Mg4OF6 (P42/nmc)

The starting structure is that of Cd4OF6 (P4_2/nmc), with Cd replaced by Mg.

How was it computed?
The geometry is from PBEsol (VASP, 520 eV cutoff) under symmetry constraints. Single-point runs followed with the hybrid HSE06 (VASP). Values from the machine-learned potential SevenNet-0 follow a separate relaxation.

Computing times, on virtual CPUs of a shared server
Method | k-points | One run
PBEsol (VASP) | 3×3×5 | 3.7 min on 1 CPU
mBJ (VASP) | 3×3×5 | 4 min on 2 CPUs
HSE06 (VASP) | 2×2×3 | 8.3 min on 4 CPUs
SevenNet-0 | n/a | under 1 s on 1 CPU
One run is the wall time to compute the 22-atom cell from scratch, at fixed geometry with those k-points, plus any analysis of its bands, orbitals and charges, which differs between methods.

Where are the atoms?
The crystal is tetragonal (P42/nmc). Its primitive cell in fractional coordinates:
a, b, c = 6.808, 6.808, 4.885 Å; α, β, γ = 90°, 90°, 90°
O 0.5 0.5 0
O 0 0 0.5
F 0.5 0 0.9104
F 0.5 0 0.4104
F 0 0.5 0.5896
F 0 0.5 0.0896
F 0.7925 0.7925 0
F 0.2925 0.7075 0.5
F 0.2925 0.2925 0.5
F 0.7925 0.2075 0
F 0.2075 0.7925 0
F 0.7075 0.7075 0.5
F 0.2075 0.2075 0
F 0.7075 0.2925 0.5
Mg 0.5 0.2474 0.1985
Mg 0.5 0.7526 0.1985
Mg 0.2526 0 0.6985
Mg 0.7474 0 0.6985
Mg 0.2474 0.5 0.8015
Mg 0 0.2526 0.3015
Mg 0 0.7474 0.3015
Mg 0.7526 0.5 0.8015

What is known of its stability?
At 0 K, SevenNet-0 finds it unstable, with imaginary vibration at the zone centre (down to 46i cm⁻¹).

What does the calculation predict?
Property | Method and value
Band gap (eV) | PBEsol gives 5.30, HSE06 gives 7.31
Formation energy (eV/atom) | PBEsol gives −3.354, SevenNet-0 gives −3.273
Volume per atom (Å³) | PBEsol gives 10.29, SevenNet-0 gives 10.73
Bulk modulus (GPa) | SevenNet-0 gives 82
Harmonic-mean electron mass (m_e) | PBEsol gives 0.466

In PBEsol the gap is indirect; the valence edge is mainly O p; the conduction edge is mainly Mg s and F s.